Crystal record: AuBi2As (R-3m)

The starting structure is a calculated one from the Alexandria database (agm001957028).

Our DFT code relaxed the cell in r2SCAN, with our DFT code's soft PAW datasets, plane waves to 500 eV, Gaussian smearing of 0.1 eV. That geometry also served for the hybrid HSE06 (our DFT code). A copy was also relaxed with PBEsol (our DFT code) and the machine-learned potential PET-MAD-S 1.6.

Computing times, on virtual CPUs of a shared AMD EPYC server
Method | k-points | One run
r2SCAN (our DFT code) | 11×11×11 | 66 s on 1 CPU
r2SCAN (VASP) | 11×11×11 | not given
PBEsol (our DFT code) | 11×11×11 | 61 s on 1 CPU
r2SCAN+rVV10 (our DFT code) | 11×11×11 | 50 s on 1 CPU
HSE06 (our DFT code) | 10×10×10 | 94 s on 12 CPUs
PET-MAD-S 1.6 | n/a | under 1 s on 1 CPU
One run is the wall time to compute the 4-atom cell from scratch, at fixed geometry with those k-points, plus any analysis of its bands, orbitals and charges, which differs between methods.

The Fermi velocity is from interpolated bands, which at times puts it 10 to 20% too low. HSE06 tends to make a metal's bands too wide and its moments too large, so a GGA is often nearer to measurement. The density of states is a broadened average over interpolated bands, and can be 20% or more from the value at the Fermi level itself.

The crystal is trigonal (R-3m). Its primitive cell in extended XYZ format, in Å:
4
Lattice="2.0712 3.5874 0 -2.0712 3.5874 0 0 -2.3916 7.0151" pbc="T T T"
As 0 2.392 3.508
Au 0 0 0
Bi 0 0 5.305
Bi 0 4.783 1.711

Property | r2SCAN | HSE06 | PBEsol | PET-MAD-S 1.6
Formation energy (eV/atom) | 0.037 | n/a | 0.010 | 0.023
Volume per atom (Å³) | 26.06 | n/a | 25.42 | 26.07
Bulk modulus (GPa) | n/a | n/a | 76 | 71
Density of states at E_F (states/eV per atom) | 0.45 | 0.40 | 0.45 | n/a
Shear modulus (GPa) | n/a | n/a | 24 | 32
Debye temperature from elasticity (K) | n/a | n/a | 167 | 190
Highest phonon at Γ (cm⁻¹) | n/a | n/a | 141 | 155
Mean Fermi velocity (10⁵ m/s) | 12.1 | 13.4 | 11.9 | n/a

It has no band gap in r2SCAN. It has none in HSE06 either.

At 0 K, PBEsol finds no imaginary vibration at the zone centre. In r2SCAN it is unstable against its elements.